Relaxed structures: KZrS2

In KZrS2, every Zr atom was replaced by Sn or Hf. Each began in the structure of KZrS2, and the atoms and the lattice relaxed within its symmetry.

KZrS2 (R-3m), relaxed in r2SCAN (VASP):
{"group": "R-3m", "cell": {"a": 3.745, "c": 22.251}, "sites": [["K", "3a", 0, 0, 0], ["S", "6c", 0, 0, 0.2338], ["Zr", "3b", 0, 0, 0.5]]}

KZrS2 (R-3m), relaxed in PBEsol (VASP):
{"group": "R-3m", "cell": {"a": 3.688, "c": 22.134}, "sites": [["K", "3a", 0, 0, 0], ["S", "6c", 0, 0, 0.2344], ["Zr", "3b", 0, 0, 0.5]]}

KZrS2 (R-3m), relaxed in OFR2 (VASP):
{"group": "R-3m", "cell": {"a": 3.71, "c": 22.053}, "sites": [["K", "3a", 0, 0, 0], ["S", "6c", 0, 0, 0.2345], ["Zr", "3b", 0, 0, 0.5]]}

KZrS2 (R-3m), relaxed in LDA (SIESTA):
{"group": "R-3m", "cell": {"a": 3.661, "c": 21.793}, "sites": [["K", "3a", 0, 0, 0], ["S", "6c", 0, 0, 0.2351], ["Zr", "3b", 0, 0, 0.5]]}

KSnS2 (R-3m), unstable to distortion according to a learned potential, relaxed in r2SCAN (VASP):
{"group": "R-3m", "cell": {"a": 3.982, "c": 22.285}, "sites": [["K", "3a", 0, 0, 0], ["S", "6c", 0, 0, 0.234], ["Sn", "3b", 0, 0, 0.5]]}

KSnS2 (R-3m), unstable to distortion according to a learned potential, relaxed in PBEsol (VASP):
{"group": "R-3m", "cell": {"a": 3.947, "c": 22.161}, "sites": [["K", "3a", 0, 0, 0], ["S", "6c", 0, 0, 0.2343], ["Sn", "3b", 0, 0, 0.5]]}

KSnS2 (R-3m), unstable to distortion according to a learned potential, relaxed in LDA (SIESTA):
{"group": "R-3m", "cell": {"a": 3.924, "c": 21.906}, "sites": [["K", "3a", 0, 0, 0], ["S", "6c", 0, 0, 0.2361], ["Sn", "3b", 0, 0, 0.5]]}

KHfS2 (R-3m), relaxed in OFR2 (VASP):
{"group": "R-3m", "cell": {"a": 3.67, "c": 21.95}, "sites": [["Hf", "3b", 0, 0, 0.5], ["K", "3a", 0, 0, 0], ["S", "6c", 0, 0, 0.2335]]}

KHfS2 (R-3m), relaxed in LDA (SIESTA):
{"group": "R-3m", "cell": {"a": 3.623, "c": 21.682}, "sites": [["Hf", "3b", 0, 0, 0.5], ["K", "3a", 0, 0, 0], ["S", "6c", 0, 0, 0.2342]]}
